Relaxed structures from a DFT study of interstitial Pd in La2O3 (P-3m1)

They can include metastable forms and reference structures, such as a clean host or a free molecule. Learned potentials proposed many of the starting structures, and made any amorphous part.

A periodic cell (La48O72Pd), relaxed in r2SCAN:
121
Lattice="-11.8058 -6.8161 0 0 -13.6322 0 -7.8705 0 12.2532" pbc="T T T"
O -7.829 -13.849 0.04
O -1.986 -10.213 0.021
O -3.95 -6.808 0.021
O -7.88 -6.63 0.005
O -1.986 -3.394 0.011
O -0.018 -0.034 0.021
O -10.1 -10.011 0.133
O -5.668 -10.042 0.128
La -7.844 -11.388 1.443
La -11.841 -18.185 1.516
La -9.794 -14.788 1.488
La -5.914 -14.793 1.514
La -11.77 -11.314 1.456
La -3.932 -11.325 1.497
La -1.918 -7.958 1.484
La -7.917 -4.556 1.488
La -3.925 -4.535 1.537
La -2.018 -1.149 1.543
La -9.992 -7.943 1.608
La -5.765 -7.938 1.585
O -7.874 -9.044 1.978
O -11.777 -15.921 2.145
O -9.78 -12.498 2.071
O -5.911 -12.501 2.117
O -1.953 -5.67 2.132
O -7.852 -15.936 2.2
O -1.981 -12.522 2.181
O -3.846 -9.052 2.232
O -9.904 -5.676 2.187
O -5.892 -5.643 2.185
O -3.949 -2.313 2.224
O -11.911 -9.07 2.28
O -13.703 -14.787 3.93
O -9.827 -14.753 3.941
O -11.704 -11.384 3.856
O -7.864 -11.324 3.899
O -3.949 -11.338 3.915
O -5.906 -7.993 3.947
O -7.961 -4.593 3.884
O -11.834 -18.18 3.976
O -5.903 -14.761 4.001
O -9.85 -7.979 3.994
O -13.84 -7.965 4.059
O -3.919 -4.593 4.153
La -13.617 -12.524 4.51
La -13.818 -19.309 4.638
La -7.875 -15.955 4.62
La -11.767 -15.916 4.607
La -9.788 -12.496 4.583
La -5.892 -12.469 4.603
La -7.874 -9.102 4.591
La -3.884 -9.088 4.633
La -9.884 -5.69 4.636
La -6.036 -5.691 4.552
La -11.843 -9.136 4.674
La -3.981 -2.249 4.683
O -13.514 -10.446 6.022
O -6.157 -3.598 5.968
O -13.782 -17.037 6.131
O -15.704 -13.828 6.119
O -11.785 -13.614 6.103
O -3.987 -13.41 6.079
O -9.825 -10.251 6.132
O -5.945 -10.228 6.133
O -7.851 -6.832 6.1
O -9.826 -3.428 6.096
O -7.859 -13.605 6.158
O -11.83 -6.834 6.181
La -15.686 -11.641 7.003
O -15.763 -9.147 7.398
La -15.751 -18.181 7.634
La -13.76 -14.826 7.637
La -9.826 -14.766 7.633
La -11.84 -11.392 7.64
La -7.905 -11.357 7.642
La -9.853 -7.961 7.642
La -5.902 -8.01 7.627
La -11.783 -4.563 7.639
La -7.799 -4.559 7.639
La -5.931 -1.084 7.645
La -13.765 -7.936 7.679
O -5.773 -5.72 8.249
O -15.736 -15.917 8.306
O -11.774 -15.925 8.277
O -13.879 -12.532 8.27
O -9.851 -12.511 8.314
O -5.931 -12.477 8.321
O -11.835 -9.086 8.303
O -7.897 -9.085 8.307
O -13.762 -5.682 8.305
O -9.808 -5.694 8.285
O -7.841 -2.261 8.285
Pd -15.86 -10.222 9.179
O -15.735 -18.173 10.072
O -17.716 -14.79 10.069
O -13.744 -14.779 10.06
O -9.818 -14.769 10.07
O -11.836 -11.38 10.091
O -7.901 -11.352 10.105
O -17.588 -7.92 10.11
O -13.888 -7.926 10.125
O -9.861 -7.946 10.092
O -11.775 -4.553 10.067
O -7.842 -4.556 10.085
La -17.712 -19.265 10.742
La -15.723 -15.908 10.745
La -11.774 -15.91 10.737
La -17.73 -12.544 10.713
La -13.764 -12.53 10.72
La -9.852 -12.512 10.746
La -11.859 -9.086 10.748
La -7.89 -9.085 10.738
La -9.823 -5.679 10.738
La -13.763 -5.629 10.749
La -7.816 -2.246 10.736
O -15.765 -11.301 10.957
La -15.735 -8.817 11.373
O -17.693 -17.055 12.246
O -11.817 -13.661 12.227
O -7.844 -6.817 12.198
O -13.724 -3.413 12.232

A periodic cell (La48O72Pd, charge +1, atomic moments summing to 1 μB), relaxed in r2SCAN:
121
Lattice="-11.8058 -6.8161 0 0 -13.6322 0 -7.8705 0 12.2532" pbc="T T T"
O -5.919 -17.021 0.009
O -3.955 -13.632 0
O -9.764 -10.222 0.027
O -11.799 -6.825 0.023
O -2.057 -3.41 0.031
O -11.814 -13.58 0.171
La -11.795 -18.222 1.537
La -5.91 -14.764 1.512
La -9.876 -14.743 1.529
La -11.82 -11.383 1.537
La -3.934 -11.37 1.495
La -7.858 -11.34 1.544
La -9.835 -7.968 1.503
La -5.878 -7.957 1.495
La -1.935 -7.931 1.526
La -7.861 -4.524 1.504
La -1.985 -1.145 1.515
La -3.958 -4.516 1.551
O -11.818 -9.096 2.149
O -3.906 -9.1 2.142
O -11.809 -15.943 2.177
O -7.89 -15.878 2.158
O -9.823 -12.476 2.195
O -5.9 -12.495 2.169
O -1.965 -12.503 2.165
O -7.847 -9.069 2.173
O -9.809 -5.69 2.162
O -5.918 -5.686 2.162
O -2.006 -5.667 2.197
O -3.955 -2.257 2.2
O -3.917 -11.379 3.935
O -9.855 -7.975 3.938
O -5.866 -7.968 3.936
O -11.787 -18.205 3.975
O -13.759 -14.765 3.971
O -9.869 -14.761 3.972
O -5.907 -14.764 3.969
O -11.83 -11.381 3.959
O -7.86 -11.354 3.983
O -13.779 -7.956 3.965
O -7.869 -4.507 3.957
O -3.966 -4.536 3.992
La -13.767 -19.32 4.621
La -11.817 -15.927 4.629
La -7.883 -15.861 4.595
La -13.799 -12.493 4.638
La -9.844 -12.482 4.629
La -5.888 -12.489 4.618
La -11.82 -9.111 4.589
La -7.858 -9.067 4.593
La -3.914 -9.119 4.582
La -9.8 -5.708 4.605
La -5.937 -5.703 4.606
La -3.938 -2.265 4.638
O -7.864 -6.871 5.959
O -13.758 -17.062 6.122
O -7.878 -13.624 6.109
O -13.787 -10.237 6.139
O -9.914 -10.229 6.104
O -5.815 -10.223 6.099
O -15.721 -6.819 6.134
O -11.832 -13.637 6.164
O -11.762 -6.845 6.16
O -3.977 -6.829 6.163
O -9.819 -3.409 6.178
O -5.936 -3.401 6.192
La -9.876 -8.051 7.508
La -5.861 -8.046 7.509
La -15.708 -18.184 7.633
La -13.775 -14.774 7.641
La -9.88 -14.751 7.641
La -15.788 -11.385 7.65
La -11.839 -11.374 7.637
La -7.869 -11.433 7.613
La -13.765 -7.965 7.64
La -11.761 -4.577 7.65
La -7.872 -4.367 7.578
La -5.874 -1.123 7.639
O -7.867 -9.221 8.176
O -15.754 -15.903 8.315
O -11.825 -15.93 8.295
O -13.808 -12.499 8.301
O -9.87 -12.496 8.296
O -5.864 -12.499 8.29
O -15.726 -9.104 8.291
O -11.787 -9.093 8.317
O -13.744 -5.688 8.295
O -9.705 -5.722 8.32
O -6.042 -5.719 8.326
O -7.877 -2.184 8.314
Pd -7.871 -6.818 9.191
O -15.723 -18.152 10.086
O -13.804 -14.764 10.089
O -9.878 -14.766 10.093
O -17.843 -14.729 10.062
O -15.762 -11.358 10.066
O -7.865 -11.449 10.069
O -11.824 -11.347 10.092
O -17.678 -7.953 10.087
O -13.741 -7.952 10.083
O -9.701 -7.915 10.057
O -11.794 -4.548 10.068
O -7.876 -4.412 10.206
La -17.667 -19.331 10.743
La -15.788 -15.875 10.734
La -11.84 -15.899 10.749
La -13.785 -12.487 10.745
La -9.868 -12.51 10.745
La -15.71 -9.076 10.747
La -11.76 -9.066 10.734
La -13.774 -5.676 10.743
La -7.87 -9.266 10.806
La -7.874 -2.201 10.77
La -17.674 -12.4 10.875
La -9.881 -5.589 10.873
O -17.728 -17.042 12.207
O -15.788 -13.607 12.225
O -13.761 -10.214 12.247
O -9.807 -10.234 12.192
O -15.717 -6.812 12.222
O -11.764 -6.807 12.222

A periodic cell (La48O72Pd, charge +3, atomic moments summing to 1 μB), relaxed in r2SCAN:
121
Lattice="-11.8058 -6.8161 0 0 -13.6322 0 -7.8705 0 12.2532" pbc="T T T"
O -9.87 -17.001 0.008
O -11.788 -13.583 0.019
O -7.882 -13.623 0.019
O -5.859 -10.247 0.037
O -7.859 -6.831 0.008
O -5.947 -3.44 0.009
O -3.905 -13.622 0.088
O -1.957 -10.285 0.055
O -9.867 -10.168 0.071
O -3.926 -6.832 0.064
O -1.926 -3.392 0.062
La -11.768 -18.052 1.285
La -9.705 -7.965 1.288
La -2.133 -1.235 1.327
La -5.936 -14.768 1.513
La -9.846 -14.733 1.518
La -7.859 -11.352 1.515
La -3.908 -11.389 1.519
La -11.794 -11.316 1.521
La -5.866 -7.966 1.51
La -1.97 -7.94 1.51
La -3.943 -4.592 1.513
La -7.858 -4.53 1.514
O -9.891 -5.7 2.097
O -11.806 -15.939 2.203
O -7.89 -15.893 2.171
O -1.692 -12.692 2.223
O -9.848 -12.468 2.175
O -5.897 -12.485 2.168
O -7.893 -9.054 2.204
O -3.917 -9.122 2.173
O -11.827 -8.751 2.216
O -5.91 -5.691 2.175
O -1.931 -5.676 2.164
O -3.97 -2.303 2.183
Pd -11.804 -6.815 3.062
O -11.782 -18.512 3.908
O -13.76 -14.795 3.948
O -5.892 -14.756 3.949
O -3.911 -11.391 3.919
O -11.803 -11.324 3.92
O -7.886 -11.324 3.949
O -10.111 -7.755 3.902
O -7.833 -4.511 3.942
O -9.871 -14.77 3.96
O -5.906 -7.962 3.954
O -13.718 -7.93 4.027
O -3.913 -4.554 3.954
La -11.814 -15.947 4.602
La -7.859 -15.855 4.611
La -13.763 -12.531 4.607
La -9.833 -12.506 4.613
La -5.938 -12.481 4.612
La -7.895 -9.057 4.604
La -3.944 -9.093 4.608
La -5.866 -5.679 4.61
La -3.945 -2.285 4.611
La -13.905 -19.297 4.836
La -11.842 -9.212 4.839
La -9.67 -5.579 4.797
O -7.898 -6.825 6.036
O -13.743 -17.093 6.053
O -9.877 -17.055 6.062
O -11.821 -13.68 6.106
O -7.877 -13.615 6.061
O -3.947 -13.614 6.115
O -13.739 -10.262 6.117
O -9.846 -10.161 6.069
O -5.946 -10.199 6.087
O -3.921 -6.824 6.104
O -5.857 -3.375 6.116
O -11.829 -6.843 6.344
La -13.785 -14.763 7.63
La -9.87 -14.771 7.615
La -15.728 -11.368 7.629
La -7.875 -11.335 7.61
La -5.888 -7.947 7.612
La -5.882 -1.136 7.609
La -15.778 -18.164 7.685
La -11.822 -11.406 7.697
La -13.739 -7.946 7.689
La -9.874 -7.933 7.676
La -11.804 -4.593 7.678
La -7.821 -4.508 7.684
O -15.741 -15.904 8.281
O -11.833 -15.929 8.284
O -13.781 -12.514 8.315
O -9.825 -12.506 8.263
O -5.929 -12.494 8.27
O -15.719 -9.096 8.279
O -11.8 -9.141 8.32
O -7.869 -9.056 8.267
O -13.813 -5.665 8.315
O -9.785 -5.654 8.301
O -5.897 -5.676 8.278
O -7.878 -2.241 8.26
O -15.761 -18.166 10.095
O -13.777 -14.77 10.101
O -9.89 -14.793 10.075
O -17.699 -14.748 10.064
O -15.74 -11.358 10.097
O -11.806 -11.391 10.11
O -7.876 -11.306 10.057
O -17.669 -7.965 10.06
O -13.745 -7.954 10.106
O -9.849 -7.941 10.114
O -11.796 -4.574 10.116
O -7.842 -4.518 10.093
La -17.741 -19.317 10.687
La -15.751 -15.896 10.749
La -11.853 -15.939 10.694
La -9.802 -12.514 10.7
La -15.705 -9.096 10.689
La -7.852 -9.04 10.68
La -7.87 -2.222 10.698
La -17.697 -12.498 10.751
La -13.787 -12.5 10.765
La -11.798 -9.112 10.767
La -13.792 -5.678 10.767
La -9.804 -5.676 10.762
O -7.845 -13.604 12.033

A periodic cell (La24O36Pd, charge +2), relaxed in r2SCAN:
61
Lattice="7.8705 0 -6.1266 -3.9353 6.8161 -6.1266 3.9353 6.8161 6.1266" pbc="T T T"
O 3.944 6.813 -12.229
O 4.006 9.145 -8.391
O 1.949 5.64 -8.259
O 5.905 5.699 -8.337
La 3.995 4.51 -7.666
La 5.924 7.937 -7.659
La 1.952 7.447 -6.892
O 5.892 3.484 -6.204
O 4.049 6.696 -6.155
O -0.105 6.632 -6.146
O 5.911 10.258 -6.145
O 1.95 3.39 -6.034
La 3.885 2.281 -4.729
La 7.997 2.305 -4.747
La -1.985 5.669 -4.629
La 5.91 5.66 -4.591
La -0.062 9.112 -4.597
La 4.033 9.108 -4.63
La 7.87 9.087 -4.632
La 5.926 12.56 -4.571
La 1.943 5.47 -4.442
O 1.974 7.887 -4.257
O 5.947 1.312 -4.016
O 7.923 4.585 -4.019
O -1.937 7.943 -3.976
O 5.907 7.952 -3.978
O 3.924 11.353 -4.02
O 7.851 11.355 -3.967
O -0.047 4.489 -3.888
O 3.948 4.517 -3.875
Pd 5.955 2.576 -2.42
O 3.976 2.25 -2.195
O 9.92 5.71 -2.232
O 0.017 9.102 -2.233
O 3.907 9.051 -2.247
O 7.864 9.065 -2.16
O 1.962 12.506 -2.228
O 0.031 2.256 -2.129
O 1.945 5.673 -2.12
O 5.936 5.717 -2.135
La 1.995 1.125 -1.546
La -0.066 4.544 -1.473
La 7.984 4.641 -1.522
La 1.941 7.964 -1.522
La 5.887 7.957 -1.539
La 9.861 7.965 -1.525
La 3.867 11.303 -1.543
La 0.022 11.368 -1.526
La 3.936 4.61 -1.444
O 5.963 3.293 -0.43
O -0.005 6.894 -0.065
O 1.977 10.199 -0.076
O 2.032 3.354 0.018
O 3.931 6.845 -0.027
O 7.948 6.83 0.029
La 2.002 5.716 1.474
La 5.935 5.752 1.494
La 3.919 9.07 1.515
O 4.003 4.542 2.064
O 1.962 7.968 2.159
O 5.914 7.954 2.157

A periodic cell (La24O36Pd), relaxed in r2SCAN:
61
Lattice="7.8705 0 -6.1266 -3.9353 6.8161 -6.1266 3.9353 6.8161 6.1266" pbc="T T T"
O 1.976 5.659 -8.315
O 3.923 9.087 -8.299
O 5.84 5.64 -8.24
La 3.927 4.506 -7.657
La 1.937 7.921 -7.647
La 5.875 7.965 -7.636
O 0 6.827 -6.382
O 5.923 3.34 -6.138
O 2.027 3.429 -6.102
O 3.91 6.792 -6.103
O 7.867 6.826 -6.057
O 5.827 10.251 -6.139
O 7.85 13.583 -6.1
La -2.107 5.594 -4.713
La 2.117 5.619 -4.713
La 5.94 5.694 -4.652
La -0.014 9.253 -4.718
La 3.966 2.257 -4.64
La 7.866 2.26 -4.627
La 3.921 9.111 -4.627
La 7.86 9.062 -4.65
La 5.863 12.489 -4.64
O 5.909 1.115 -3.951
O 0.011 4.539 -3.972
O 4.002 4.537 -3.971
O 7.879 4.531 -3.979
O -1.983 7.952 -3.974
O 1.971 7.978 -3.972
O 5.881 7.961 -3.98
O 7.82 11.317 -3.969
O 3.908 11.375 -3.95
Pd 0 6.819 -3.461
O 0.012 2.274 -2.172
O 3.955 2.304 -2.194
O 5.936 5.707 -2.201
O 9.804 5.706 -2.201
O 3.934 9.109 -2.171
O 7.871 9.056 -2.199
O 1.936 12.508 -2.191
O 2.034 5.661 -2.11
O -0.014 9.169 -2.117
La 2.019 1.136 -1.522
La 0 4.524 -1.497
La 7.876 4.541 -1.522
La 3.978 4.568 -1.534
La 1.985 7.98 -1.506
La 5.892 7.957 -1.523
La 9.843 7.967 -1.523
La -0.036 11.397 -1.531
La 3.913 11.412 -1.525
O 2.005 3.409 0.02
O 5.865 3.461 0.023
O 7.87 6.822 0.027
O 3.99 6.875 -0.013
O 1.95 10.269 0.021
La 1.94 5.714 1.474
La 5.909 5.726 1.486
La 3.955 9.101 1.498
O 1.98 7.978 2.147
O 3.914 4.614 2.154
O 5.923 7.978 2.174

A periodic cell (La24O36Pd), relaxed in r2SCAN:
61
Lattice="7.8705 0 -6.1266 -3.9353 6.8161 -6.1266 3.9353 6.8161 6.1266" pbc="T T T"
O 2.047 5.675 -8.354
O 4.077 9.037 -8.358
O 5.879 5.717 -8.349
La 2 7.93 -7.666
La 3.971 4.558 -7.644
La 5.782 8.043 -7.164
O 0.302 6.734 -6.294
O 2.012 3.41 -6.148
O 5.933 3.455 -6.098
O 3.903 6.841 -6.137
O 2.03 10.279 -6.092
O 5.827 10.286 -6.142
O 7.917 6.861 -5.961
O -1.944 7.962 -4.938
La -2.049 5.565 -4.777
La 0.059 9.273 -4.775
La 7.871 2.298 -4.653
La 3.949 2.319 -4.591
La 1.968 5.745 -4.631
La 5.928 5.667 -4.566
La 5.904 12.51 -4.633
La 7.938 9.073 -4.543
La 3.876 9.182 -4.526
O 5.912 1.177 -3.967
O 0 4.538 -4.01
O 3.942 4.576 -3.951
O 1.957 8.048 -3.97
O 5.874 7.998 -4.042
O 7.875 11.338 -3.959
O 7.862 4.525 -3.944
O 3.914 11.42 -3.891
Pd -0.525 7.151 -2.98
O 5.925 5.728 -2.182
O 9.785 5.696 -2.217
O 2.003 5.766 -2.199
O -0.072 9.152 -2.239
O 0.062 2.292 -2.066
O 3.965 2.333 -2.089
O 3.934 9.124 -2.144
O 7.891 9.088 -2.145
O 1.973 12.544 -2.049
La 7.871 4.549 -1.52
La 0.042 4.579 -1.507
La 3.916 4.64 -1.518
La 9.872 7.941 -1.473
La 1.954 8.028 -1.491
La 5.907 7.989 -1.499
La -0.053 11.4 -1.547
La 4.01 11.43 -1.484
La 2.032 1.169 -1.4
O 2.013 3.73 -0.06
O 11.574 6.651 -0.058
O 7.85 6.818 0.019
O 3.979 6.91 -0.005
O 1.912 10.2 0.034
La 1.95 5.732 1.497
La 5.94 5.767 1.547
La 3.987 9.096 1.545
O 3.973 4.643 2.155
O 2.036 8.007 2.235
O 5.95 7.998 2.214

A periodic cell (La24O36Pd, charge +1, atomic moments summing to 1 μB), relaxed in r2SCAN:
61
Lattice="7.8705 0 -6.1266 -3.9353 6.8161 -6.1266 3.9353 6.8161 6.1266" pbc="T T T"
O 5.901 5.738 -8.305
O 1.953 5.791 -8.316
O 3.932 9.087 -8.282
La 3.883 4.676 -7.696
La 5.926 7.984 -7.642
La 2.035 8.027 -7.439
O 1.943 3.64 -6.171
O 5.985 3.44 -6.102
O 3.965 6.85 -6.117
O 7.806 6.867 -6.11
O 2.12 10.247 -6.058
O 5.971 10.271 -6.143
O 0.019 6.635 -5.928
La 3.953 2.462 -5.058
La 5.904 12.527 -4.663
La -1.927 5.645 -4.572
La 1.914 5.672 -4.581
La 5.894 5.74 -4.583
La 0.021 9.069 -4.617
La 3.951 9.127 -4.557
La 7.842 9.126 -4.597
La 7.733 2.351 -4.508
O -2.023 7.995 -4.096
O -0.027 4.466 -3.896
O 3.945 4.48 -3.931
O 7.81 4.594 -3.893
O 1.982 7.982 -3.948
O 5.925 7.987 -3.884
O 3.943 11.361 -3.933
O 7.849 11.38 -3.935
O 5.603 1.26 -3.826
Pd 3.733 0.357 -3.051
O 9.91 5.654 -2.275
O 2.039 12.778 -2.268
O 0.097 2.191 -2.218
O 1.921 5.69 -2.164
O -0.006 9.107 -2.203
O 5.869 5.699 -2.099
O 3.94 9.086 -2.091
O 7.856 9.144 -2.013
O 3.848 2.246 -1.559
La 9.852 7.897 -1.591
La 0.051 11.383 -1.565
La -0.034 4.521 -1.489
La 3.884 4.567 -1.52
La 7.921 4.592 -1.495
La 1.953 7.947 -1.49
La 5.884 7.94 -1.467
La 3.946 11.372 -1.457
La 1.81 1.222 -1.036
O 8.098 6.712 -0.162
O 1.933 10.355 -0.067
O 3.809 6.729 -0.044
O 11.664 6.83 0.016
O 1.696 3.508 0.073
La 5.872 5.602 1.354
La 1.941 5.669 1.466
La 3.961 9.066 1.509
O 6.011 7.974 1.589
O 3.975 4.518 2.116
O 1.944 7.998 2.12

A periodic cell (La24O36Pd, charge +1, atomic moments summing to 1 μB), relaxed in r2SCAN:
61
Lattice="7.8705 0 -6.1266 -3.9353 6.8161 -6.1266 3.9353 6.8161 6.1266" pbc="T T T"
O 3.978 9.076 -8.351
O 1.936 5.686 -8.323
O 5.894 5.675 -8.325
La 3.922 4.559 -7.654
La 1.988 7.976 -7.686
La 5.958 7.954 -7.704
O -0.002 6.812 -6.157
O 4.024 6.841 -6.184
O 5.898 10.212 -6.155
O 5.901 3.404 -6.147
La -0.033 8.975 -4.773
La 3.973 8.994 -4.777
La 3.959 2.282 -4.663
La 7.865 2.251 -4.654
La 5.921 5.684 -4.655
La -2.003 5.646 -4.62
La 1.975 5.621 -4.624
La 7.887 9.1 -4.623
La 5.836 12.487 -4.607
O 1.989 7.823 -4.07
O 5.899 1.128 -3.981
O -0.016 4.547 -3.962
O 3.979 4.54 -3.993
O 7.877 4.536 -4.002
O -1.952 7.937 -3.988
O 5.893 7.97 -3.975
O 3.782 11.312 -3.953
O 7.815 11.364 -3.956
Pd 1.964 10.211 -3.09
O -0.056 2.269 -2.187
O 3.937 2.258 -2.222
O 1.979 5.588 -2.173
O 9.839 5.648 -2.205
O 5.914 5.729 -2.193
O 0.141 9.118 -2.226
O 3.801 9.123 -2.202
O 7.854 9.088 -2.176
O 1.934 12.618 -2.107
La 1.949 1.188 -1.559
La 7.842 4.524 -1.557
La 5.846 8.017 -1.574
La -0.035 4.526 -1.522
La 3.994 4.508 -1.549
La 1.964 7.773 -1.452
La 9.81 7.933 -1.529
La -0.045 11.438 -1.406
La 3.955 11.462 -1.41
O 5.92 3.351 -0.203
O 0.011 6.806 -0.088
O 5.859 10.264 -0.08
O 2.008 3.36 0.025
O 3.932 6.808 -0.026
O 7.849 6.812 0.032
O 11.69 6.779 0.007
O 1.936 10.273 0.152
La 5.897 5.846 1.406
La 2.014 5.602 1.521
La 3.865 9.117 1.495
O 1.945 7.892 2.135
O 5.88 8.034 2.119
O 4.06 4.493 2.156

A periodic cell (La24O36Pd, charge +4), relaxed in HSE06:
61
Lattice="7.8705 0 -6.1266 -3.9353 6.8161 -6.1266 3.9353 6.8161 6.1266" pbc="T T T"
Pd 3.918 6.822 -9.186
O 2.325 5.896 -8.272
O 5.522 5.9 -8.285
O 3.917 8.675 -8.285
La 3.924 4.41 -7.28
La 1.833 8.035 -7.288
La 6.008 8.026 -7.284
O 1.951 3.474 -6.168
O 7.8 6.777 -6.176
O 2.02 10.208 -6.18
O 5.905 3.422 -6.135
O -0.012 6.825 -6.122
O 5.885 10.231 -6.121
O 3.928 6.831 -5.784
La -1.863 5.618 -4.958
La 5.766 12.439 -4.966
La 7.854 2.42 -4.946
La 4.004 2.179 -4.497
La 2.004 5.689 -4.505
La 5.866 5.739 -4.506
La -0.15 9.06 -4.497
La 3.895 9.053 -4.505
La 7.892 9.23 -4.499
O 6.245 0.928 -3.957
O -0.07 4.606 -3.951
O -2.349 7.75 -3.961
O 7.855 11.792 -3.964
O 3.94 4.461 -3.929
O 7.837 4.478 -3.941
O 1.865 7.991 -3.925
O 5.958 8.022 -3.918
O 3.998 11.394 -3.949
O 3.974 2.231 -2.171
O -0.025 2.368 -2.207
O 9.749 5.633 -2.187
O -0.092 9.073 -2.173
O 7.876 9.173 -2.17
O 2.04 12.466 -2.191
O 1.933 5.668 -2.117
O 5.913 5.683 -2.114
O 3.908 9.13 -2.11
La 1.903 1.138 -1.608
La 7.813 4.423 -1.618
La -0.112 4.646 -1.621
La 9.854 7.923 -1.614
La 0.006 11.412 -1.614
La 4.06 11.406 -1.627
La 3.916 4.547 -1.48
La 1.941 7.969 -1.482
La 5.897 7.967 -1.481
O 3.917 6.822 0.008
O 1.951 3.343 0.055
O 7.902 6.865 0.057
O 1.873 10.261 0.061
La 1.941 5.683 1.495
La 5.892 5.675 1.492
La 3.923 9.107 1.486
O 3.925 4.519 2.123
O 1.923 7.966 2.123
O 5.906 7.976 2.125
O 3.92 6.831 5.796

A periodic cell (La24O36Pd, charge +3, net moment 1 μB), relaxed in HSE06:
61
Lattice="7.8705 0 -6.1266 -3.9353 6.8161 -6.1266 3.9353 6.8161 6.1266" pbc="T T T"
Pd 3.919 6.824 -9.186
O 5.596 5.896 -8.344
O 3.942 8.73 -8.321
O 2.051 5.721 -8.216
La 3.891 4.444 -7.366
La 1.82 7.969 -7.388
La 6.047 8.043 -7.401
O 7.806 6.794 -6.193
O 1.981 10.158 -6.188
O 2.027 3.385 -6.108
O 5.888 3.417 -6.122
O -0.015 6.826 -6.121
O 5.886 10.231 -6.121
O 3.915 6.786 -5.858
La 7.883 2.39 -4.876
La -1.851 5.68 -4.856
La 5.727 12.422 -4.845
La 3.973 2.21 -4.532
La 2.006 5.684 -4.537
La 5.863 5.717 -4.537
La 3.907 9.029 -4.545
La -0.069 9.09 -4.532
La 7.895 9.225 -4.523
O -2.082 7.928 -4.027
O 3.915 11.345 -3.963
O 6.178 0.936 -3.901
O 3.941 4.482 -3.908
O 7.832 4.484 -3.933
O -0.042 4.598 -3.944
O 1.906 7.968 -3.919
O 5.963 8 -3.936
O 7.831 11.735 -3.924
O 3.947 2.235 -2.174
O -0.039 2.351 -2.21
O 9.749 5.648 -2.179
O -0.01 9.12 -2.153
O 7.879 9.165 -2.184
O 1.997 12.498 -2.198
O 1.945 5.682 -2.141
O 5.915 5.675 -2.117
O 3.937 9.092 -2.128
La 1.898 1.151 -1.581
La 7.813 4.424 -1.595
La -0.069 4.623 -1.586
La 9.847 7.93 -1.581
La -0.002 11.435 -1.571
La 3.973 11.376 -1.584
La 3.91 4.538 -1.482
La 1.972 7.958 -1.481
La 5.914 7.958 -1.484
O 1.877 3.447 -0.008
O 3.92 6.824 0.005
O 7.903 6.854 0.074
O 1.923 10.307 0.07
La 1.925 5.69 1.494
La 5.868 5.691 1.489
La 3.93 9.11 1.492
O 3.903 4.558 2.138
O 1.924 7.974 2.126
O 5.894 7.967 2.151
O 3.926 6.865 5.868

A periodic cell (La24O36Pd, charge +2), relaxed in HSE06:
61
Lattice="7.8705 0 -6.1266 -3.9353 6.8161 -6.1266 3.9353 6.8161 6.1266" pbc="T T T"
O 1.902 5.707 -8.378
O 5.949 5.737 -8.324
O 4.034 9.051 -8.269
La 1.959 7.979 -7.8
La 6.125 7.986 -7.796
La 3.951 4.615 -7.641
O 5.956 3.441 -6.205
O 0.108 6.894 -6.184
O 5.976 10.269 -6.191
O 3.929 6.796 -6.113
O 2.209 3.759 -6.042
La 4.094 9.005 -5.115
La -0.014 9.118 -4.833
La 3.935 2.331 -4.7
La 7.932 2.256 -4.682
La 5.933 5.703 -4.673
La -2.002 5.665 -4.619
La 2.074 5.757 -4.587
La 7.916 9.186 -4.597
La 5.771 12.45 -4.586
O 5.942 1.115 -4.099
O 7.888 4.513 -4.046
O 0.051 4.605 -4.031
O 4.011 4.573 -3.964
O -1.856 8.007 -3.977
O 5.846 8.022 -3.973
O 7.787 11.457 -3.934
O 2.257 8.281 -3.803
O 3.806 11.002 -3.838
Pd 2.112 10.174 -3.043
O 3.922 2.226 -2.32
O 5.935 5.705 -2.265
O 0.364 9.257 -2.284
O 2.007 12.166 -2.317
O 0.031 2.297 -2.238
O 1.988 5.703 -2.204
O 9.8 5.754 -2.199
O 7.902 9.117 -2.159
La 1.959 1.119 -1.639
La 0.016 4.537 -1.576
La 3.966 4.509 -1.593
La 7.855 4.572 -1.64
La 5.965 7.925 -1.577
La 9.89 8.019 -1.564
La -0.094 11.467 -1.445
La 2.074 7.825 -1.29
La 4.09 11.422 -1.264
O 4.045 9.094 -1.184
O 5.865 3.38 -0.189
O 2.014 3.223 -0.111
O 0.017 6.937 -0.109
O 3.925 6.508 -0.022
O 7.793 6.655 0.02
O 1.808 10.384 0.256
La 5.81 5.718 1.318
La 3.93 9.175 1.432
La 1.997 5.689 1.512
O 3.836 4.535 2.102
O 5.871 7.934 2.052
O 2.013 7.981 2.087
O 4.07 6.829 5.963

A periodic cell (La24O36Pd, charge +1, net moment 1 μB), relaxed in HSE06:
61
Lattice="7.8705 0 -6.1266 -3.9353 6.8161 -6.1266 3.9353 6.8161 6.1266" pbc="T T T"
O 2.011 5.666 -8.356
O 6.05 5.713 -8.351
O 3.934 9.056 -8.332
La 3.991 4.545 -7.709
La 1.936 7.928 -7.693
La 5.854 8.031 -7.539
O 0.015 6.753 -6.338
O 2.06 3.439 -6.18
O 5.919 3.399 -6.219
O 3.929 6.802 -6.156
O 1.943 10.219 -6.09
O 5.783 10.18 -6.121
O 7.84 6.868 -5.969
La -2.004 5.566 -4.765
La 2.009 5.587 -4.771
La -0.007 9.257 -4.715
La 7.92 2.192 -4.597
La 3.955 2.276 -4.649
La 5.923 5.692 -4.615
La 7.835 9.048 -4.611
La 3.868 9.08 -4.602
La 5.899 12.471 -4.649
O 0.022 4.423 -4.07
O 5.911 1.125 -4.003
O 7.851 4.485 -3.988
O 3.927 4.562 -3.975
O -1.837 7.902 -3.97
O 1.808 7.905 -3.954
O 5.846 7.953 -3.952
O 7.887 11.34 -3.985
O 3.93 11.355 -3.981
Pd -0.003 6.804 -3.091
O 0.012 2.182 -2.174
O 3.947 2.318 -2.197
O 1.829 5.717 -2.202
O 5.885 5.679 -2.176
O 9.784 5.675 -2.185
O 3.904 9.097 -2.2
O 7.861 9.082 -2.198
O 1.967 12.483 -2.226
O -0.033 9.204 -2.109
La 2.028 1.097 -1.558
La 3.875 4.608 -1.583
La -0.016 11.408 -1.568
La 3.956 11.389 -1.568
La -0.004 4.364 -1.46
La 7.841 4.525 -1.533
La 9.803 7.934 -1.528
La 5.887 7.967 -1.533
La 1.991 8.056 -1.42
O 3.886 6.865 -0.082
O 1.963 3.399 -0.027
O 7.868 6.811 -0.02
O 1.966 10.22 -0.029
O 0.045 13.577 0.028
La 1.896 5.712 1.505
La 5.926 5.692 1.469
La 3.943 9.034 1.512
O 3.911 4.627 2.119
O 5.945 7.949 2.133
O 1.954 7.957 2.169
